Relaxed structures: C14H24Si2

In C14H24Si2, every Si atom was replaced by Ge or Sn. Each began in the structure of C14H24Si2, and the atoms and the lattice relaxed within its symmetry.

C14H24Si2 (C2/m), relaxed in rVV10 (VASP) (doubtful: two programs disagree under rVV10):
{"group": "C2/m", "cell": {"a": 13.738, "b": 10.374, "c": 5.486, "beta": 107.31}, "sites": [["C", "4h", 0, 0.3647, 0.5], ["C", "4i", 0.0377, 0, 0.4613], ["C", "4i", 0.236, 0.5, 0.3304], ["C", "8j", 0.0461, 0.4325, 0.7258], ["C", "8j", 0.1569, 0.1503, 0.1744], ["H", "4h", 0, 0.2596, 0.5], ["H", "4i", 0.162, 0.5, 0.3691], ["H", "8j", 0.0814, 0.3802, 0.9021], ["H", "8j", 0.0995, 0.1449, 0.986], ["H", "8j", 0.1413, 0.2355, 0.2756], ["H", "8j", 0.2323, 0.1628, 0.1458], ["H", "8j", 0.2401, 0.4145, 0.2161], ["Si", "4i", 0.1558, 0, 0.3655]]}

C14H24Si2 (C2/m), relaxed in LDA (our DFT code):
{"group": "C2/m", "cell": {"a": 13.435, "b": 10.168, "c": 5.375, "beta": 107.07}, "sites": [["C", "4h", 0, 0.3633, 0.5], ["C", "4i", 0.0383, 0, 0.4605], ["C", "4i", 0.2334, 0.5, 0.3331], ["C", "8j", 0.0464, 0.4318, 0.7279], ["C", "8j", 0.1575, 0.1512, 0.1675], ["H", "4h", 0, 0.2553, 0.5], ["H", "4i", 0.1573, 0.5, 0.3731], ["H", "8j", 0.0825, 0.3783, 0.909], ["H", "8j", 0.1, 0.143, 0.9736], ["H", "8j", 0.139, 0.2382, 0.2682], ["H", "8j", 0.2352, 0.1658, 0.141], ["H", "8j", 0.2378, 0.4125, 0.2161], ["Si", "4i", 0.1578, 0, 0.3614]]}

C14H24Si2 (C2/m), relaxed in r2SCAN+D3(BJ)-ATM+SOC (our DFT code):
{"group": "C2/m", "cell": {"a": 13.841, "b": 10.483, "c": 5.556, "beta": 107.36}, "sites": [["C", "4h", 0, 0.3671, 0.5], ["C", "4i", 0.0375, 0, 0.4637], ["C", "4i", 0.2386, 0.5, 0.3306], ["C", "8j", 0.0447, 0.4336, 0.7222], ["C", "8j", 0.1566, 0.1473, 0.184], ["H", "4h", 0, 0.2637, 0.5], ["H", "4i", 0.1657, 0.5, 0.3691], ["H", "8j", 0.0789, 0.3823, 0.8958], ["H", "8j", 0.1007, 0.1422, 0.998], ["H", "8j", 0.1411, 0.2316, 0.2815], ["H", "8j", 0.2313, 0.1591, 0.158], ["H", "8j", 0.2422, 0.416, 0.2181], ["Si", "4i", 0.1547, 0, 0.3713]]}

C14H24Ge2 (C2/m), relaxed in LDA (our DFT code):
{"group": "C2/m", "cell": {"a": 13.609, "b": 10.268, "c": 5.384, "beta": 106.93}, "sites": [["C", "4h", 0, 0.3646, 0.5], ["C", "4i", 0.0374, 0, 0.4589], ["C", "4i", 0.2295, 0.5, 0.3299], ["C", "8j", 0.0466, 0.4325, 0.7265], ["C", "8j", 0.1574, 0.1558, 0.1514], ["Ge", "4i", 0.159, 0, 0.353], ["H", "4h", 0, 0.2576, 0.5], ["H", "4i", 0.1551, 0.5, 0.3724], ["H", "8j", 0.0829, 0.3795, 0.9066], ["H", "8j", 0.1044, 0.1429, 0.9547], ["H", "8j", 0.1329, 0.2393, 0.247], ["H", "8j", 0.235, 0.413, 0.2155], ["H", "8j", 0.2354, 0.1745, 0.1374]]}

C14H24Ge2 (C2/m), relaxed in r2SCAN+D3(BJ)-ATM+SOC (our DFT code):
{"group": "C2/m", "cell": {"a": 13.993, "b": 10.576, "c": 5.58, "beta": 107.44}, "sites": [["C", "4h", 0, 0.3682, 0.5], ["C", "4i", 0.0366, 0, 0.462], ["C", "4i", 0.234, 0.5, 0.3246], ["C", "8j", 0.0446, 0.4342, 0.7211], ["C", "8j", 0.1569, 0.1527, 0.1704], ["Ge", "4i", 0.1565, 0, 0.3643], ["H", "4h", 0, 0.2656, 0.5], ["H", "4i", 0.1622, 0.5, 0.3632], ["H", "8j", 0.0788, 0.3833, 0.8939], ["H", "8j", 0.1042, 0.1434, 0.9826], ["H", "8j", 0.1362, 0.2337, 0.2648], ["H", "8j", 0.2319, 0.168, 0.1548], ["H", "8j", 0.2391, 0.4164, 0.2154]]}

C14H24Sn2 (C2/m), relaxed in rVV10 (VASP) (doubtful: two programs disagree under rVV10):
{"group": "C2/m", "cell": {"a": 14.363, "b": 10.831, "c": 5.659, "beta": 107.98}, "sites": [["C", "4h", 0, 0.3702, 0.5], ["C", "4i", 0.0344, 0, 0.4565], ["C", "4i", 0.2209, 0.5, 0.3091], ["C", "8j", 0.0471, 0.4353, 0.7182], ["C", "8j", 0.1546, 0.1681, 0.1264], ["H", "4h", 0, 0.2694, 0.5], ["H", "4i", 0.1491, 0.5, 0.3385], ["H", "8j", 0.0833, 0.3854, 0.8888], ["H", "8j", 0.1099, 0.1512, 0.9338], ["H", "8j", 0.1216, 0.2407, 0.2092], ["H", "8j", 0.2288, 0.1956, 0.1327], ["H", "8j", 0.2289, 0.4176, 0.2051], ["Sn", "4i", 0.1621, 0, 0.3404]]}

C14H24Sn2 (C2/m), relaxed in LDA (our DFT code):
{"group": "C2/m", "cell": {"a": 14.159, "b": 10.58, "c": 5.517, "beta": 107.51}, "sites": [["C", "4h", 0, 0.3685, 0.5], ["C", "4i", 0.036, 0, 0.4603], ["C", "4i", 0.2191, 0.5, 0.3107], ["C", "8j", 0.0462, 0.4344, 0.7213], ["C", "8j", 0.1566, 0.1672, 0.1263], ["H", "4h", 0, 0.2646, 0.5], ["H", "4i", 0.1467, 0.5, 0.3468], ["H", "8j", 0.0824, 0.3831, 0.8972], ["H", "8j", 0.1106, 0.1491, 0.9295], ["H", "8j", 0.1238, 0.2433, 0.2108], ["H", "8j", 0.2256, 0.4154, 0.2013], ["H", "8j", 0.2318, 0.1944, 0.1289], ["Sn", "4i", 0.1636, 0, 0.3436]]}

C14H24Sn2 (C2/m), relaxed in r2SCAN+D3(BJ)-ATM+SOC (our DFT code):
{"group": "C2/m", "cell": {"a": 14.448, "b": 10.929, "c": 5.683, "beta": 107.72}, "sites": [["C", "4h", 0, 0.3724, 0.5], ["C", "4i", 0.0347, 0, 0.4598], ["C", "4i", 0.2234, 0.5, 0.3095], ["C", "8j", 0.0451, 0.4363, 0.7164], ["C", "8j", 0.157, 0.1644, 0.1398], ["H", "4h", 0, 0.2731, 0.5], ["H", "4i", 0.1526, 0.5, 0.3405], ["H", "8j", 0.0798, 0.3871, 0.8857], ["H", "8j", 0.1122, 0.15, 0.9494], ["H", "8j", 0.1261, 0.2375, 0.2227], ["H", "8j", 0.2302, 0.419, 0.2048], ["H", "8j", 0.2303, 0.1895, 0.1437], ["Sn", "4i", 0.1615, 0, 0.3484]]}
